Relaxed structures from a DFT study of interstitial F in HfSiO4 (I41/amd)

They can include metastable forms and reference structures, such as a clean host or a free molecule. Learned potentials proposed many of the starting structures, and made any amorphous part.

A periodic cell (FHf16O64Si16, charge +3), relaxed in DD-RSH-CAM:
97
Lattice="6.5812 -6.5812 5.9708 6.5812 6.5812 5.9708 -6.5812 -6.5812 5.9708" pbc="T T T"
O -1.155 -1.633 2.582
O 1.242 -1.691 2.716
Hf 3.328 1.646 3.742
Si -0.014 -1.63 3.758
O 3.324 -2.816 4.165
O 3.315 -0.42 4.174
O -0.034 -2.832 4.822
O -0.004 -0.414 4.801
Hf 0.026 -4.919 5.265
Si 3.296 -1.622 5.255
O -2.094 -4.929 5.646
O -4.532 -4.958 5.657
O 2.138 -4.917 5.653
O 4.568 -4.825 5.66
O 2.116 1.662 5.676
O 4.534 1.707 5.655
O 2.086 -1.624 6.328
O 4.502 -1.627 6.33
Si -3.299 -4.931 6.721
Si 3.344 -4.905 6.728
Hf -0.001 -1.624 6.703
Si 3.328 1.685 6.737
Hf 6.568 -1.596 6.759
Hf 6.817 4.688 6.892
O 0.02 -6.117 7.139
O 6.612 -3.732 7.113
O 0.045 -3.7 7.151
O 6.59 0.421 7.16
O 6.631 2.777 7.186
F 6.794 -6.11 7.364
O 3.414 -6.171 7.743
O -3.293 -6.128 7.813
O -3.299 -3.719 7.776
O 3.299 -3.724 7.83
O 3.322 0.486 7.823
O 3.367 2.918 7.793
Si 0.035 -4.914 8.215
Hf 3.298 -1.62 8.228
Hf -3.213 -8.198 8.258
Hf 3.241 -8.201 8.328
Si 6.638 -4.786 8.305
Si 6.604 1.573 8.273
O -1.178 -8.175 8.624
O 1.217 -8.164 8.642
O 7.772 -1.628 8.625
O -1.244 -1.735 8.655
O 1.188 -1.558 8.692
O 5.374 -1.639 8.652
O -1.167 -4.888 9.297
O 1.239 -4.947 9.291
O 5.403 -4.892 9.289
O 7.828 -4.859 9.342
O 5.397 1.629 9.322
O 7.808 1.638 9.326
Si 0.009 -8.128 9.693
Hf 3.314 -4.898 9.721
Si -0.033 -1.787 9.669
Si 6.582 -1.626 9.72
Hf 3.332 1.647 9.719
Hf 9.878 1.699 9.706
O 3.278 -9.405 10.144
O 3.305 -7.007 10.13
O 9.749 -2.858 10.064
O 3.298 -2.827 10.14
O 3.304 -0.42 10.138
O 9.846 -0.404 10.104
O 0.022 -9.33 10.768
O -0.004 -6.974 10.795
O 0.124 -2.85 10.838
O 6.613 -2.824 10.8
O -0.252 -0.439 10.805
O 6.624 -0.428 10.801
Hf 0.027 -11.256 11.092
Si 9.702 -1.645 11.065
Si 3.292 -8.2 11.223
Hf 0.033 -4.964 11.193
Hf 6.612 -4.911 11.239
Si 3.338 -1.623 11.204
O 2.104 -4.915 11.626
O 4.516 -4.897 11.616
O 11.915 -0.588 11.843
O 11.237 -1.775 11.877
O 2.072 -8.198 12.275
O 4.497 -8.197 12.286
O 2.131 -1.598 12.299
O 4.529 -1.626 12.286
O 8.756 -1.638 12.327
Si 3.316 -4.909 12.698
Hf 6.586 -1.618 12.679
O 6.575 -6.129 13.118
O 6.621 -3.7 13.114
O 3.318 -6.109 13.775
O 3.29 -3.696 13.774
Hf 3.263 -8.214 14.128
Si 6.596 -4.914 14.168
O 5.403 -4.866 15.26
O 7.789 -4.915 15.27

A periodic cell (FHf16O64Si16, charge +2, net moment 1 μB), relaxed in DD-RSH-CAM:
97
Lattice="6.5812 -6.5812 5.9708 6.5812 6.5812 5.9708 -6.5812 -6.5812 5.9708" pbc="T T T"
O -1.201 -1.698 2.711
O 1.197 -1.696 2.709
Si -0.001 -1.647 3.79
Hf 3.298 1.66 3.761
O 3.331 -2.842 4.168
O 3.309 -0.429 4.155
O 0 -2.854 4.846
O -0.002 -0.42 4.824
Si 3.311 -1.629 5.234
Hf -0.002 -4.948 5.272
O -4.573 -4.931 5.676
O -2.133 -4.945 5.656
O 2.126 -4.941 5.66
O 4.566 -4.92 5.674
O 2.092 1.646 5.679
O 4.511 1.645 5.672
O 2.099 -1.623 6.292
O 4.518 -1.625 6.317
Si -3.337 -4.931 6.735
Si 3.334 -4.929 6.735
Hf 0.002 -1.663 6.67
Si 3.299 1.648 6.747
Hf 6.583 -1.587 6.772
Hf 6.575 4.711 6.908
O -0.001 -6.149 7.149
O -0.012 -3.758 7.114
O 6.581 -3.76 7.128
O 6.581 0.41 7.177
O 6.58 2.762 7.186
F 6.573 -6.191 7.56
O -3.346 -6.132 7.815
O 3.343 -6.132 7.814
O -3.329 -3.723 7.805
O 3.332 -3.725 7.807
O 3.285 0.446 7.829
O 3.326 2.858 7.817
Hf -3.278 -8.216 8.231
Hf 3.273 -8.217 8.234
Si -0.003 -4.94 8.211
Hf 3.312 -1.654 8.21
Si 6.579 -4.787 8.348
Si 6.582 1.573 8.284
O 1.23 -1.881 8.541
O -1.207 -8.173 8.619
O 1.202 -8.176 8.62
O -1.218 -1.833 8.57
O 5.383 -1.655 8.655
O 7.782 -1.653 8.657
O -1.199 -4.894 9.297
O 1.196 -4.891 9.295
O 5.374 1.618 9.334
O 7.788 1.619 9.335
O 5.365 -4.834 9.359
O 7.795 -4.838 9.357
Si 0.015 -2.002 9.527
Si -0.002 -8.093 9.67
Hf 3.281 -4.922 9.734
Si 6.582 -1.643 9.738
Hf 3.296 1.655 9.721
Hf 9.866 1.652 9.725
O 3.256 -9.423 10.143
O 3.273 -7.011 10.129
O 3.264 -2.847 10.15
O 9.896 -2.846 10.148
O 0.109 -0.397 10.131
O 3.199 -0.441 10.134
O 9.955 -0.441 10.142
O -0.008 -9.259 10.791
O 0.001 -6.937 10.775
O 6.581 -2.837 10.815
O 6.579 -0.436 10.804
O -0.004 -2.828 10.862
Hf 0.002 -11.177 11.097
Si 3.274 -8.211 11.209
Hf -0.001 -4.961 11.215
Si 3.243 -1.64 11.221
Si 9.91 -1.643 11.224
Hf 6.58 -4.915 11.263
O -0.041 -0.221 11.371
O 2.069 -4.934 11.643
O 4.488 -4.943 11.652
O 2.065 -8.209 12.289
O 4.484 -8.205 12.272
O 11.124 -1.651 12.309
O 2.023 -1.64 12.299
O 4.457 -1.626 12.288
O 8.695 -1.631 12.289
Si 3.281 -4.935 12.718
Hf 6.578 -1.635 12.676
O 6.569 -3.719 13.099
O 6.594 -6.157 13.176
O 3.29 -6.136 13.802
O 3.261 -3.724 13.788
Hf 3.274 -8.233 14.188
Si 6.585 -4.904 14.184
O 5.388 -4.834 15.273
O 7.784 -4.782 15.263

A periodic cell (FHf16O64Si16, net moment 1 μB), relaxed in HSE06:
97
Lattice="6.5812 -6.5812 5.9708 6.5812 6.5812 5.9708 -6.5812 -6.5812 5.9708" pbc="T T T"
O 1.15 -1.62 2.611
O -1.238 -2.426 2.697
Si -0.053 -1.634 3.72
Hf 3.302 1.648 3.722
O 3.278 -2.85 4.127
O 3.287 -0.434 4.133
O 0.059 -2.838 4.836
O 0.073 -0.46 4.874
Hf 0.017 -4.915 5.217
Si 3.297 -1.644 5.214
O -4.477 -4.936 5.619
O -2.06 -4.921 5.624
O 2.089 -4.937 5.626
O 4.513 -4.928 5.637
O 2.092 1.638 5.62
O 4.517 1.651 5.642
O 2.109 -1.648 6.314
O 4.52 -1.645 6.279
Si -3.273 -4.933 6.704
Si 3.295 -4.936 6.709
Hf 0.024 -1.641 6.703
Hf 6.589 -1.643 6.711
Si 3.293 1.639 6.706
Hf 6.628 4.924 6.655
O 0.012 -6.148 7.125
O 6.655 -6.096 7.051
O 0.011 -3.725 7.128
O 6.621 -3.697 7.111
O 6.593 0.422 7.125
O 6.686 2.822 7.056
O -3.273 -6.15 7.777
O 3.267 -6.145 7.791
O -3.283 -3.724 7.79
O 3.292 -3.722 7.782
O 3.307 0.43 7.784
O 3.228 2.85 7.781
Hf -3.305 -8.223 8.201
Hf 3.246 -8.242 8.219
Si 0.01 -4.936 8.201
Si 6.605 -4.914 8.182
Hf 3.308 -1.649 8.195
Si 6.614 1.648 8.181
O -1.223 -8.223 8.613
O 1.2 -8.23 8.603
O -1.204 -1.645 8.61
O 1.231 -1.643 8.616
O 5.385 -1.643 8.618
O 7.815 -1.64 8.634
F 5.469 -7.095 8.825
O 5.384 1.681 9.248
O 7.806 -4.959 9.274
O -1.203 -4.938 9.278
O 1.223 -4.928 9.279
O 5.394 -4.781 9.268
O 7.809 1.651 9.275
Si -0.011 -8.226 9.688
Hf 3.308 -4.93 9.687
Si 0.012 -1.643 9.676
Si 6.596 -1.637 9.698
Hf 3.29 1.643 9.692
Hf 9.886 1.647 9.697
O 3.204 -9.45 10.13
O 3.265 -7.033 10.106
O 3.298 -2.858 10.108
O 9.909 -2.853 10.134
O 3.312 -0.429 10.105
O 9.905 -0.429 10.126
O 0.006 -9.434 10.762
O 0.009 -7.014 10.761
O 0.011 -2.852 10.761
O 6.613 -2.839 10.787
O 0.01 -0.438 10.759
O 6.582 -0.417 10.767
Hf 0.021 -11.507 11.186
Si 3.269 -8.234 11.199
Hf 0.023 -4.947 11.175
Hf 6.599 -4.933 11.186
Si 3.313 -1.643 11.176
Si 9.907 -1.636 11.209
O 2.106 -4.956 11.585
O 4.522 -4.955 11.595
O 4.503 -8.237 12.25
O 2.093 -1.642 12.247
O 2.077 -8.21 12.288
O 4.512 -1.645 12.262
O 8.683 -1.638 12.277
O 11.109 -1.62 12.317
Si 3.309 -4.942 12.674
Hf 6.583 -1.637 12.668
O 6.589 -6.141 13.106
O 6.591 -3.717 13.093
O 3.298 -3.72 13.743
O 3.307 -6.146 13.762
Hf 3.303 -8.225 14.179
Si 6.587 -4.928 14.172
O 5.375 -4.923 15.249
O 7.797 -4.943 15.252

A periodic cell (FHf16O64Si16, charge -1), relaxed in DD-RSH-CAM:
97
Lattice="6.5812 -6.5812 5.9708 6.5812 6.5812 5.9708 -6.5812 -6.5812 5.9708" pbc="T T T"
O -1.244 -2.077 2.645
O 1.177 -1.63 2.641
Si -0.074 -1.56 3.702
Hf 3.264 1.645 3.723
O 3.281 -2.847 4.143
O 3.289 -0.441 4.153
O 0.007 -2.823 4.797
O 0.078 -0.492 4.972
Hf 0.002 -4.891 5.208
Si 3.295 -1.649 5.227
O 2.083 -4.954 5.642
O -4.464 -4.919 5.614
O -2.069 -4.926 5.648
O 4.486 -4.918 5.631
O 2.087 1.643 5.64
O 4.493 1.642 5.641
O 2.117 -1.659 6.324
O 4.51 -1.653 6.292
Si -3.286 -4.932 6.712
Si 3.29 -4.933 6.714
Hf 0.018 -1.654 6.705
Hf 6.583 -1.693 6.736
Si 3.289 1.633 6.714
Hf 6.587 4.916 6.705
O 6.667 -6.087 6.965
O 0.002 -6.142 7.14
O 6.587 -3.757 7.144
O 0.007 -3.739 7.131
O 6.584 0.414 7.138
O 6.638 2.807 7.082
O -3.293 -6.14 7.786
O 3.351 -6.13 7.801
O -3.302 -3.734 7.795
O 3.244 -3.721 7.775
O 3.292 0.43 7.788
O 3.251 2.834 7.786
Hf 3.325 -8.255 8.215
Hf -3.318 -8.224 8.212
Si 6.509 -5.022 8.237
Si 0 -4.938 8.211
Hf 3.296 -1.653 8.21
Si 6.588 1.636 8.195
O -1.211 -8.228 8.63
O 1.207 -8.225 8.627
O -1.213 -1.669 8.627
O 1.209 -1.653 8.624
O 7.791 -1.651 8.636
O 5.377 -1.635 8.643
F 5.924 -6.584 8.95
O 7.76 -4.954 9.299
O -1.212 -4.935 9.281
O 1.208 -4.938 9.283
O 5.339 -4.51 9.297
O 5.378 1.636 9.267
O 7.79 1.652 9.274
Si 0 -8.224 9.7
Hf 3.325 -4.905 9.693
Si -0.001 -1.656 9.691
Si 6.588 -1.636 9.714
Hf 9.873 1.649 9.708
Hf 3.296 1.651 9.704
O 3.242 -9.44 10.134
O 3.351 -7.032 10.109
O 9.871 -2.851 10.13
O 3.252 -2.835 10.126
O 3.292 -0.43 10.123
O 9.877 -0.439 10.114
O -0.006 -0.446 10.74
O 0.006 -9.422 10.78
O 0.001 -7.021 10.773
O 0.006 -2.856 10.774
O 6.638 -2.807 10.828
O 6.584 -0.413 10.771
Hf 0.019 -11.509 11.207
Si 3.29 -8.229 11.196
Hf 0.01 -4.953 11.192
Hf 6.586 -4.913 11.202
Si 3.289 -1.632 11.197
Si 9.876 -1.638 11.195
O 2.106 -4.958 11.599
O 4.507 -4.949 11.621
O 2.083 -8.206 12.269
O 4.484 -8.244 12.28
O 2.086 -1.644 12.27
O 4.494 -1.642 12.27
O 8.687 -1.624 12.283
O 11.09 -1.632 12.261
Si 3.295 -4.943 12.687
Hf 6.592 -1.625 12.685
O 6.576 -6.134 13.138
O 6.588 -3.724 13.107
O 3.296 -6.142 13.767
O 3.289 -3.73 13.754
Hf 3.291 -8.232 14.177
Si 6.58 -4.925 14.19
O 5.368 -4.911 15.253
O 7.789 -4.927 15.257
